Relaxed structures: Al2B

In Al2B, every B atom was replaced by C or P. Each began in the structure of Al2B, and the atoms and the lattice relaxed within its symmetry.

Al2B (P-3m1), relaxed in optB86b-vdW (VASP):
{"group": "P-3m1", "cell": {"a": 2.976, "c": 10.031}, "sites": [["Al", "2c", 0, 0, 0.1669], ["Al", "2d", "1/3", "2/3", 0.388], ["B", "2d", "1/3", "2/3", 0.995]]}

Al2B (P-3m1), relaxed in MS0 (VASP):
{"group": "P-3m1", "cell": {"a": 2.955, "c": 10.157}, "sites": [["Al", "2c", 0, 0, 0.1683], ["Al", "2d", "1/3", "2/3", 0.3885], ["B", "2d", "1/3", "2/3", 0.9978]]}

Al2B (P-3m1), relaxed in r2SCAN+rVV10 (VASP):
{"group": "P-3m1", "cell": {"a": 2.942, "c": 10.0}, "sites": [["Al", "2c", 0, 0, 0.1664], ["Al", "2d", "1/3", "2/3", 0.3877], ["B", "2d", "1/3", "2/3", 0.9959]]}

Al2B (P-3m1), relaxed in HISS (our DFT code):
{"group": "P-3m1", "cell": {"a": 2.932, "c": 10.113}, "sites": [["Al", "2c", 0, 0, 0.165], ["Al", "2d", "1/3", "2/3", 0.3887], ["B", "2d", "1/3", "2/3", 0.9946]]}

Al2C (P-3m1), relaxed in r2SCAN (our DFT code):
{"group": "P-3m1", "cell": {"a": 2.607, "c": 15.093}, "sites": [["Al", "2c", 0, 0, 0.2563], ["Al", "2d", "1/3", "2/3", 0.4187], ["C", "2d", "1/3", "2/3", 0]]}

Al2C (P-3m1), relaxed in PBEsol (our DFT code):
{"group": "P-3m1", "cell": {"a": 2.611, "c": 14.355}, "sites": [["Al", "2c", 0, 0, 0.2406], ["Al", "2d", "1/3", "2/3", 0.4135], ["C", "2d", "1/3", "2/3", 0]]}

Al2C (P-3m1), relaxed in optB86b-vdW (VASP):
{"group": "P-3m1", "cell": {"a": 2.62, "c": 14.322}, "sites": [["Al", "2c", 0, 0, 0.2373], ["Al", "2d", "1/3", "2/3", 0.4125], ["C", "2d", "1/3", "2/3", 0]]}

Al2C (P-3m1), relaxed in MS0 (VASP):
{"group": "P-3m1", "cell": {"a": 2.601, "c": 15.519}, "sites": [["Al", "2c", 0, 0, 0.2555], ["Al", "2d", "1/3", "2/3", 0.4184], ["C", "2d", "1/3", "2/3", 0]]}

Al2C (P-3m1), relaxed in r2SCAN+rVV10 (VASP):
{"group": "P-3m1", "cell": {"a": 2.606, "c": 14.551}, "sites": [["Al", "2c", 0, 0, 0.2482], ["Al", "2d", "1/3", "2/3", 0.4161], ["C", "2d", "1/3", "2/3", 0]]}

Al2C (P-3m1), relaxed in HSE06 (our DFT code):
{"group": "P-3m1", "cell": {"a": 2.603, "c": 15.583}, "sites": [["Al", "2c", 0, 0, 0.2584], ["Al", "2d", "1/3", "2/3", 0.4194], ["C", "2d", "1/3", "2/3", 0]]}

Al2C (P-3m1), relaxed in HISS (our DFT code):
{"group": "P-3m1", "cell": {"a": 2.594, "c": 15.29}, "sites": [["Al", "2c", 0, 0, 0.2556], ["Al", "2d", "1/3", "2/3", 0.4187], ["C", "2d", "1/3", "2/3", 0]]}

Al2C (P-3m1), relaxed in LDA (CP2K):
{"group": "P-3m1", "cell": {"a": 2.584, "c": 14.131}, "sites": [["Al", "2c", 0, 0, 0.2391], ["Al", "2d", "1/3", "2/3", 0.413], ["C", "2d", "1/3", "2/3", 0]]}

Al2P (P-3m1), relaxed in r2SCAN (our DFT code):
{"group": "P-3m1", "cell": {"a": 3.255, "c": 10.955}, "sites": [["Al", "2c", 0, 0, 0.2226], ["Al", "2d", "1/3", "2/3", 0.407], ["P", "2d", "1/3", "2/3", 0.934]]}

Al2P (P-3m1), relaxed in PBEsol (our DFT code):
{"group": "P-3m1", "cell": {"a": 3.226, "c": 11.047}, "sites": [["Al", "2c", 0, 0, 0.223], ["Al", "2d", "1/3", "2/3", 0.4072], ["P", "2d", "1/3", "2/3", 0.9349]]}

Al2P (P-3m1), relaxed in optB86b-vdW (VASP):
{"group": "P-3m1", "cell": {"a": 3.305, "c": 10.898}, "sites": [["Al", "2c", 0, 0, 0.2225], ["Al", "2d", "1/3", "2/3", 0.4071], ["P", "2d", "1/3", "2/3", 0.9328]]}

Al2P (P-3m1), relaxed in MS0 (VASP):
{"group": "P-3m1", "cell": {"a": 3.243, "c": 10.986}, "sites": [["Al", "2c", 0, 0, 0.2233], ["Al", "2d", "1/3", "2/3", 0.4071], ["P", "2d", "1/3", "2/3", 0.937]]}

Al2P (P-3m1), relaxed in r2SCAN+rVV10 (VASP):
{"group": "P-3m1", "cell": {"a": 3.232, "c": 10.985}, "sites": [["Al", "2c", 0, 0, 0.223], ["Al", "2d", "1/3", "2/3", 0.4071], ["P", "2d", "1/3", "2/3", 0.9344]]}

Al2P (P-3m1), relaxed in HSE06 (our DFT code):
{"group": "P-3m1", "cell": {"a": 3.241, "c": 11.058}, "sites": [["Al", "2c", 0, 0, 0.2233], ["Al", "2d", "1/3", "2/3", 0.4072], ["P", "2d", "1/3", "2/3", 0.9362]]}

Al2P (P-3m1), relaxed in HISS (our DFT code):
{"group": "P-3m1", "cell": {"a": 3.218, "c": 11.062}, "sites": [["Al", "2c", 0, 0, 0.2237], ["Al", "2d", "1/3", "2/3", 0.4072], ["P", "2d", "1/3", "2/3", 0.9374]]}

Al2P (P-3m1), relaxed in LDA (CP2K):
{"group": "P-3m1", "cell": {"a": 3.236, "c": 10.815}, "sites": [["Al", "2c", 0, 0, 0.2235], ["Al", "2d", "1/3", "2/3", 0.4074], ["P", "2d", "1/3", "2/3", 0.9339]]}

Al2C (P-3m1), held on the lattice of Al2B, relaxed in r2SCAN (our DFT code):
{"group": "P-3m1", "cell": {"a": 2.943, "c": 10.044}, "sites": [["Al", "2c", 0, 0, 0.1906], ["Al", "2d", "1/3", "2/3", 0.3953], ["C", "2d", "1/3", "2/3", 0.9664]]}

Al2C (P-3m1), held on the lattice of Al2B, relaxed in PBEsol (our DFT code):
{"group": "P-3m1", "cell": {"a": 2.961, "c": 10.002}, "sites": [["Al", "2c", 0, 0, 0.1884], ["Al", "2d", "1/3", "2/3", 0.3949], ["C", "2d", "1/3", "2/3", 0.9668]]}

Al2C (P-3m1), held on the lattice of Al2B, relaxed in optB86b-vdW (VASP):
{"group": "P-3m1", "cell": {"a": 2.975, "c": 10.03}, "sites": [["Al", "2c", 0, 0, 0.1881], ["Al", "2d", "1/3", "2/3", 0.3948], ["C", "2d", "1/3", "2/3", 0.9647]]}

Al2C (P-3m1), held on the lattice of Al2B, relaxed in MS0 (VASP):
{"group": "P-3m1", "cell": {"a": 2.955, "c": 10.155}, "sites": [["Al", "2c", 0, 0, 0.1936], ["Al", "2d", "1/3", "2/3", 0.3963], ["C", "2d", "1/3", "2/3", 0.9691]]}

Al2C (P-3m1), held on the lattice of Al2B, relaxed in r2SCAN+rVV10 (VASP):
{"group": "P-3m1", "cell": {"a": 2.941, "c": 10.002}, "sites": [["Al", "2c", 0, 0, 0.1902], ["Al", "2d", "1/3", "2/3", 0.3952], ["C", "2d", "1/3", "2/3", 0.9657]]}

Al2C (P-3m1), held on the lattice of Al2B, relaxed in HSE06 (our DFT code):
{"group": "P-3m1", "cell": {"a": 2.949, "c": 10.133}, "sites": [["Al", "2c", 0, 0, 0.1898], ["Al", "2d", "1/3", "2/3", 0.3948], ["C", "2d", "1/3", "2/3", 0.9692]]}

Al2C (P-3m1), held on the lattice of Al2B, relaxed in HISS (our DFT code):
{"group": "P-3m1", "cell": {"a": 2.933, "c": 10.111}, "sites": [["Al", "2c", 0, 0, 0.1923], ["Al", "2d", "1/3", "2/3", 0.3955], ["C", "2d", "1/3", "2/3", 0.9711]]}

Al2C (P-3m1), held on the lattice of Al2B, relaxed in LDA (CP2K):
{"group": "P-3m1", "cell": {"a": 2.936, "c": 9.856}, "sites": [["Al", "2c", 0, 0, 0.1914], ["Al", "2d", "1/3", "2/3", 0.3959], ["C", "2d", "1/3", "2/3", 0.9666]]}
